Relaxed structures: Mg2Cd5Se2Te5

In Mg2Cd5Se2Te5, every Cd atom was replaced by Mn, Zn, Hg or Pb. Each began in the structure of Mg2Cd5Se2Te5, and the atoms and the lattice relaxed within its symmetry.

Mg2Mn5Se2Te5 (R3m), spin-polarized, not the ground state, relaxed in PBEsol:
{"group": "R3m", "cell": {"a": 4.356, "c": 74.841}, "sites": [["Mg", "3a", 0, 0, 0.5763], ["Mg", "3a", 0, 0, 0.9954], ["Mn", "3a", 0, 0, 0.1436], ["Mn", "3a", 0, 0, 0.2856], ["Mn", "3a", 0, 0, 0.4279], ["Mn", "3a", 0, 0, 0.7123], ["Mn", "3a", 0, 0, 0.8593], ["Se", "3a", 0, 0, 0.319], ["Se", "3a", 0, 0, 0.6107], ["Te", "3a", 0, 0, 0.0328], ["Te", "3a", 0, 0, 0.1797], ["Te", "3a", 0, 0, 0.464], ["Te", "3a", 0, 0, 0.7483], ["Te", "3a", 0, 0, 0.895]]}

Mg2Hg5Se2Te5 (R3m), held on the lattice of Mg2Cd5Se2Te5, relaxed in r2SCAN:
{"group": "R3m", "cell": {"a": 4.529, "c": 77.492}, "sites": [["Hg", "3a", 0, 0, 0.1393], ["Hg", "3a", 0, 0, 0.2889], ["Hg", "3a", 0, 0, 0.5724], ["Hg", "3a", 0, 0, 0.7143], ["Hg", "3a", 0, 0, 0.8558], ["Mg", "3a", 0, 0, 0.0052], ["Mg", "3a", 0, 0, 0.4242], ["Se", "3a", 0, 0, 0.391], ["Se", "3a", 0, 0, 0.6794], ["Te", "3a", 0, 0, 0.1027], ["Te", "3a", 0, 0, 0.2525], ["Te", "3a", 0, 0, 0.536], ["Te", "3a", 0, 0, 0.8194], ["Te", "3a", 0, 0, 0.9689]]}

Mg2Hg5Se2Te5 (R3m), held on the lattice of Mg2Cd5Se2Te5, relaxed in PBEsol:
{"group": "R3m", "cell": {"a": 4.495, "c": 76.734}, "sites": [["Hg", "3a", 0, 0, 0.1395], ["Hg", "3a", 0, 0, 0.2888], ["Hg", "3a", 0, 0, 0.5725], ["Hg", "3a", 0, 0, 0.7142], ["Hg", "3a", 0, 0, 0.856], ["Mg", "3a", 0, 0, 0.0052], ["Mg", "3a", 0, 0, 0.4241], ["Se", "3a", 0, 0, 0.3906], ["Se", "3a", 0, 0, 0.6793], ["Te", "3a", 0, 0, 0.103], ["Te", "3a", 0, 0, 0.2524], ["Te", "3a", 0, 0, 0.536], ["Te", "3a", 0, 0, 0.8195], ["Te", "3a", 0, 0, 0.9687]]}
